Relaxed structures from a DFT study of Ca on Zn's site in ZnInGaO4 (R3m)

They can include metastable forms and reference structures, such as a clean host or a free molecule. Learned potentials proposed many of the starting structures, and made any amorphous part.

A periodic cell (CaGa9In9O36Zn8), relaxed in r2SCAN:
63
Lattice="-4.966 -8.6013 0 4.966 -8.6013 0 -1.6553 -4.7785 8.5883" pbc="T T T"
Zn -0.007 -11.466 0.012
Ca 4.96 -8.6 0.002
Zn -0.001 -5.735 0.002
O 1.663 -6.695 0.549
O -0.002 -15.085 0.609
O -1.656 -12.426 0.567
O 1.656 -12.426 0.563
O -3.144 -9.654 0.603
O 3.129 -9.66 0.61
O 0.001 -9.557 0.567
O -1.667 -6.691 0.551
O -0.005 -3.813 0.552
O 0.002 -17.204 2.418
Ga -0.003 -15.259 2.535
Ga -1.655 -12.423 2.535
Ga 1.649 -12.42 2.517
O -3.307 -11.485 2.539
O -0.007 -11.464 2.486
Ga -3.281 -9.574 2.541
Ga -0.001 -9.556 2.535
Ga 3.281 -9.57 2.535
O -1.639 -8.595 2.538
Ga -1.65 -6.695 2.518
Ga 1.655 -6.689 2.529
O 0.005 -5.736 2.492
Ga 0.008 -3.824 2.519
O -1.676 -14.328 2.552
O 1.676 -14.331 2.567
O 3.317 -11.488 2.566
O 1.638 -8.586 2.554
O -1.642 -18.129 4.469
O -3.311 -15.291 4.486
O -0.019 -15.318 4.469
O -4.934 -12.424 4.459
O -1.645 -12.417 4.491
O 1.608 -12.396 4.455
O -0.002 -9.57 4.491
O -3.328 -9.547 4.48
O -1.639 -6.718 4.458
In -1.662 -14.335 5.547
In 1.648 -14.337 5.455
In -3.311 -11.467 5.539
In 3.308 -11.459 5.456
In -1.656 -8.601 5.54
In 1.652 -8.596 5.545
In 0.005 -5.736 5.502
In -0.006 -17.199 5.579
In -0.007 -11.464 5.567
O -1.67 -4.768 6.428
O -1.664 -16.242 6.628
O -3.319 -13.373 6.605
O 0.007 -13.39 6.595
O -4.979 -10.521 6.595
O -1.669 -10.504 6.623
O 1.667 -10.512 6.595
O -3.309 -7.628 6.596
O -0.008 -7.64 6.605
Zn -3.27 -13.384 8.567
Zn -0.047 -13.382 8.558
Zn -4.948 -10.48 8.557
Zn 1.634 -10.473 8.558
Zn -3.331 -7.679 8.558
Zn 0.022 -7.68 8.567

A periodic cell (CaGa9In9O36Zn8, charge +2), relaxed in r2SCAN:
63
Lattice="-4.966 -8.6013 0 4.966 -8.6013 0 -1.6553 -4.7785 8.5883" pbc="T T T"
Zn 0.008 -11.472 0.039
Zn 0.059 -5.769 0.061
O 1.777 -6.76 0.529
O 1.672 -12.434 0.582
O -1.737 -12.258 0.595
O -0.187 -9.568 0.596
O -1.655 -6.679 0.564
O -0.009 -3.828 0.565
O -0.029 -14.877 0.663
O 2.937 -9.741 0.665
O -0.032 -17.184 2.292
O -3.361 -11.29 2.41
O -1.835 -8.644 2.411
Ga -0.023 -15.194 2.531
Ga 1.691 -12.444 2.523
O 0.048 -11.494 2.543
Ga 3.215 -9.585 2.532
Ga -1.642 -6.711 2.515
Ga 1.693 -6.711 2.511
O 0.041 -5.757 2.492
Ga 0.027 -3.822 2.515
O -1.701 -14.249 2.571
Ga -1.674 -12.343 2.553
Ga -0.08 -9.579 2.553
O 1.558 -8.604 2.57
O 1.7 -14.34 2.665
O 3.338 -11.504 2.667
Ga -3.442 -9.48 2.836
O -1.58 -18.094 4.449
O -0.016 -15.389 4.448
O -3.182 -15.365 4.46
O -4.872 -12.476 4.485
O -1.636 -12.37 4.489
O -0.038 -9.599 4.489
O -1.563 -6.744 4.485
O 1.764 -12.487 4.574
O -3.331 -9.545 4.656
In 1.663 -14.454 5.36
In 3.417 -11.415 5.359
In 0.184 -5.84 5.424
In -1.581 -14.347 5.53
In 1.701 -8.658 5.531
In 0.047 -11.495 5.589
In 0.006 -17.205 5.724
In -3.252 -11.505 5.667
In -1.594 -8.632 5.667
O -3.177 -13.423 6.587
O 0.137 -13.435 6.609
O -4.975 -10.582 6.62
O 1.771 -10.6 6.608
O 0.104 -7.738 6.588
O -3.254 -7.602 6.622
O -1.635 -16.257 6.659
O -1.594 -10.547 6.689
O -1.066 -5.12 6.944
O -5.355 -14.109 8.278
Zn -3.406 -13.336 8.527
Ca 2.62 -12.982 8.528
Zn -0.085 -7.585 8.527
Zn -3.368 -18.86 8.559
Zn -0.249 -13.458 8.561
Zn -4.936 -10.486 8.577
Zn -3.319 -7.686 8.578

A periodic cell (CaGa9In9O36Zn8, charge +2), relaxed in HSE06:
63
Lattice="-4.966 -8.6013 0 4.966 -8.6013 0 -1.6553 -4.7785 8.5883" pbc="T T T"
Zn -0.005 -11.466 0.029
Zn 0.029 -5.751 0.045
O 1.738 -6.738 0.529
O 1.664 -12.429 0.581
O -1.732 -12.287 0.599
O -0.158 -9.56 0.599
O -1.667 -6.683 0.574
O -0.013 -3.816 0.574
O -0.026 -14.913 0.668
O 2.969 -9.724 0.668
O -0.016 -17.193 2.315
O -3.359 -11.307 2.44
O -1.819 -8.638 2.441
Ga -0.027 -15.2 2.536
Ga 1.68 -12.438 2.52
O 0.042 -11.492 2.544
Ga 3.218 -9.579 2.536
Ga -1.655 -6.706 2.524
Ga 1.677 -6.702 2.505
O 0.024 -5.747 2.502
Ga 0.015 -3.814 2.525
O -1.705 -14.259 2.564
Ga -1.674 -12.353 2.554
Ga -0.071 -9.576 2.554
O 1.564 -8.596 2.564
O 1.688 -14.33 2.662
O 3.323 -11.499 2.662
Ga -3.423 -9.491 2.835
O -1.587 -18.084 4.446
O -0.029 -15.387 4.447
O -3.199 -15.355 4.457
O -4.906 -12.47 4.503
O -1.636 -12.374 4.488
O -0.034 -9.598 4.488
O -1.585 -6.718 4.503
O 1.765 -12.487 4.594
O -3.342 -9.538 4.657
In 1.622 -14.452 5.353
In 3.396 -11.379 5.352
In 0.18 -5.837 5.416
In -1.596 -14.349 5.517
In 1.698 -8.645 5.517
In -3.262 -11.498 5.641
In 0.04 -11.49 5.589
In -1.604 -8.627 5.641
In -0.009 -17.197 5.717
O -1.646 -16.25 6.645
O -3.175 -13.405 6.562
O 0.109 -13.434 6.592
O -4.983 -10.573 6.608
O 1.758 -10.578 6.592
O 0.092 -7.749 6.561
O -3.266 -7.599 6.608
O -1.611 -10.537 6.666
O -0.957 -5.182 7.04
O -5.275 -14.157 8.293
Zn -3.353 -13.322 8.499
Zn -0.071 -7.638 8.499
Zn -3.367 -18.904 8.563
Zn -0.21 -13.437 8.564
Ca 2.738 -13.05 8.583
Zn -4.943 -10.481 8.573
Zn -3.327 -7.682 8.573

A periodic cell (CaGa9In9O36Zn8), relaxed in HSE06:
63
Lattice="-4.966 -8.6013 0 4.966 -8.6013 0 -1.6553 -4.7785 8.5883" pbc="T T T"
Zn -0.008 -11.464 0.007
Ca 4.959 -8.599 0.008
O -0.001 -15.099 0.612
O -1.656 -12.427 0.569
O 1.654 -12.425 0.567
O 3.142 -9.654 0.613
O -3.157 -9.646 0.604
O 0.001 -9.556 0.569
O -1.669 -6.691 0.557
O 1.663 -6.695 0.55
O -0.006 -3.811 0.556
O 0.001 -17.203 2.421
Ga -0.004 -15.257 2.536
Ga -1.657 -12.424 2.537
Ga 1.65 -12.421 2.52
O -3.307 -11.485 2.542
O -0.008 -11.463 2.492
Ga -3.28 -9.574 2.539
Ga -0.001 -9.555 2.537
Ga 3.279 -9.57 2.536
O -1.639 -8.595 2.542
Ga -1.65 -6.696 2.523
Ga 1.654 -6.689 2.53
O 0.005 -5.736 2.497
Ga 0.008 -3.824 2.523
O -1.678 -14.328 2.557
O 1.676 -14.331 2.571
O 3.317 -11.488 2.571
O 1.637 -8.585 2.558
O -1.643 -18.134 4.47
O -3.309 -15.292 4.489
O -0.015 -15.314 4.47
O -4.935 -12.423 4.463
O -1.646 -12.418 4.493
O 1.611 -12.399 4.458
O -0.001 -9.569 4.493
O -3.324 -9.549 4.477
O -1.64 -6.717 4.463
In -1.661 -14.333 5.545
In 1.648 -14.337 5.457
In -3.31 -11.468 5.537
In 3.309 -11.461 5.458
In -1.655 -8.601 5.537
In 1.651 -8.597 5.544
In 0.006 -5.737 5.5
In -0.003 -17.201 5.568
In -0.005 -11.465 5.562
O -1.668 -4.77 6.437
O -1.66 -16.243 6.611
O -3.318 -13.374 6.598
O 0.007 -13.388 6.587
O -4.977 -10.519 6.586
O -1.669 -10.504 6.61
O 1.667 -10.513 6.587
O -3.309 -7.631 6.586
O -0.008 -7.641 6.598
Zn 0.015 -19.079 8.556
Zn 1.631 -16.278 8.556
Zn -3.272 -13.384 8.568
Zn -0.044 -13.384 8.558
Zn -1.659 -10.511 8.586
Zn 1.637 -10.474 8.558
Zn 0.022 -7.678 8.567

A periodic cell (CaGa9In9O36Zn8, charge +2), relaxed in DD-RSH-CAM:
63
Lattice="-4.966 -8.6013 0 4.966 -8.6013 0 -1.6553 -4.7785 8.5883" pbc="T T T"
Zn -0.012 -11.461 0.032
Zn 0.015 -5.743 0.05
Ca 4.49 -8.327 0.053
O 1.715 -6.725 0.544
O 1.663 -12.428 0.586
O -1.729 -12.304 0.604
O -0.142 -9.553 0.604
O -1.675 -6.683 0.584
O -0.016 -3.809 0.584
O -0.03 -14.934 0.674
O 2.986 -9.71 0.674
O -0.005 -17.199 2.335
Ga -0.032 -15.193 2.541
Ga 1.675 -12.435 2.519
O 0.038 -11.49 2.534
O -3.359 -11.314 2.457
Ga 3.21 -9.578 2.542
O -1.813 -8.635 2.457
Ga -1.661 -6.702 2.529
Ga 1.667 -6.696 2.508
O 0.014 -5.741 2.51
Ga 0.008 -3.811 2.529
O -1.709 -14.263 2.562
Ga -1.672 -12.358 2.55
Ga -0.066 -9.575 2.551
O 1.566 -8.59 2.562
O 1.681 -14.327 2.658
O 3.316 -11.494 2.659
Ga -3.407 -9.501 2.847
O -1.596 -18.078 4.443
O -0.039 -15.382 4.443
O -3.211 -15.348 4.454
O -4.923 -12.466 4.505
O -1.637 -12.371 4.478
O -0.037 -9.599 4.478
O -1.597 -6.705 4.505
O 1.76 -12.484 4.584
O -3.342 -9.539 4.662
In 1.606 -14.447 5.343
In 3.383 -11.369 5.342
In 0.174 -5.833 5.416
In -1.606 -14.343 5.51
In 1.687 -8.639 5.51
In -3.268 -11.497 5.631
In 0.032 -11.486 5.578
In -1.608 -8.623 5.631
In -0.012 -17.195 5.707
O -3.17 -13.392 6.545
O 0.082 -7.76 6.545
O -1.649 -16.249 6.631
O 0.095 -13.429 6.573
O -4.993 -10.567 6.596
O 1.746 -10.568 6.573
O -3.276 -7.593 6.596
O -1.618 -10.533 6.656
O -0.908 -5.21 7.072
O -5.205 -14.197 8.298
Zn -3.324 -13.318 8.491
Zn -0.06 -7.665 8.491
Zn 0.013 -19.077 8.574
Zn -3.366 -18.932 8.566
Zn 1.63 -16.277 8.574
Zn -0.186 -13.424 8.567

A periodic cell (CaGa9In9O36Zn8), relaxed in DD-RSH-CAM:
63
Lattice="-4.966 -8.6013 0 4.966 -8.6013 0 -1.6553 -4.7785 8.5883" pbc="T T T"
Zn -0.007 -11.465 0.009
Ca 4.959 -8.599 0.003
Zn -0.003 -5.733 0.002
O 0 -15.113 0.62
O -1.657 -12.427 0.577
O 1.655 -12.425 0.578
O -3.168 -9.64 0.608
O 0.001 -9.555 0.577
O 3.155 -9.647 0.621
O -1.67 -6.692 0.567
O 1.664 -6.696 0.561
O -0.006 -3.81 0.567
O 0 -17.203 2.42
Ga -0.006 -15.255 2.537
Ga -1.658 -12.424 2.536
Ga 1.649 -12.421 2.522
O -3.308 -11.485 2.543
O -0.008 -11.463 2.492
Ga -3.279 -9.575 2.537
Ga -0.002 -9.554 2.536
Ga 3.276 -9.57 2.537
O -1.639 -8.595 2.542
Ga -1.65 -6.696 2.527
Ga 1.653 -6.688 2.533
O 0.004 -5.736 2.499
Ga 0.008 -3.824 2.526
O -1.68 -14.328 2.559
O 1.675 -14.332 2.575
O 3.318 -11.488 2.574
O 1.637 -8.583 2.561
O -1.644 -18.137 4.468
O -3.309 -15.292 4.489
O -0.013 -15.313 4.467
O -4.935 -12.421 4.461
O -1.647 -12.416 4.488
O 1.613 -12.4 4.454
O -3.323 -9.55 4.47
O -0.003 -9.568 4.488
O -1.642 -6.718 4.461
In -1.659 -14.329 5.542
In 1.65 -14.335 5.459
In -3.31 -11.468 5.533
In 3.308 -11.465 5.46
In -1.656 -8.601 5.533
In 1.648 -8.6 5.541
In 0.004 -5.736 5.495
In 0.001 -17.202 5.564
In -0.005 -11.466 5.554
O -1.666 -4.772 6.433
O -1.659 -16.244 6.597
O -3.319 -13.373 6.588
O 0.006 -13.385 6.579
O -4.976 -10.518 6.577
O -1.667 -10.505 6.599
O 1.664 -10.513 6.579
O -3.309 -7.633 6.577
O -0.009 -7.64 6.587
Zn 0.011 -19.079 8.561
Zn 1.63 -16.275 8.562
Zn -3.274 -13.387 8.572
Zn -0.041 -13.388 8.564
Zn 1.641 -10.474 8.564
Zn 0.024 -7.675 8.571
